Relaxed structures: CuO

A uniaxial stress strained CuO along [110]. Positive strain is tensile. The atoms and the rest of the lattice relaxed, so that the only stress is the imposed one.

CuO (P42/mmc), -2% uniaxial strain along [110], relaxed in PBE:
{"group": "Cccm", "cell": {"a": 4.087, "b": 4.24, "c": 5.157}, "sites": [["Cu", "4f", 0.25, 0.25, 0.5], ["O", "4b", 0, 0.5, 0.25]]}

CuO (P42/mmc), -1% uniaxial strain along [110], relaxed in PBE:
{"group": "Cccm", "cell": {"a": 4.129, "b": 4.206, "c": 5.154}, "sites": [["Cu", "4f", 0.25, 0.25, 0.5], ["O", "4b", 0, 0.5, 0.25]]}

CuO (P42/mmc), +1% uniaxial strain along [110], relaxed in PBE:
{"group": "Cccm", "cell": {"a": 4.135, "b": 4.212, "c": 5.148}, "sites": [["Cu", "4f", 0.25, 0.25, 0.5], ["O", "4b", 0, 0.5, 0.25]]}

CuO (P42/mmc), +2% uniaxial strain along [110], relaxed in PBE:
{"group": "Cccm", "cell": {"a": 4.099, "b": 4.254, "c": 5.145}, "sites": [["Cu", "4f", 0.25, 0.25, 0.5], ["O", "4b", 0, 0.5, 0.25]]}

CuO (P42/mmc), +2% uniaxial strain along [110], other dimensions held, relaxed in PBE:
{"group": "Cccm", "cell": {"a": 4.171, "b": 4.254, "c": 5.151}, "sites": [["Cu", "4f", 0.25, 0.25, 0.5], ["O", "4b", 0, 0.5, 0.25]]}
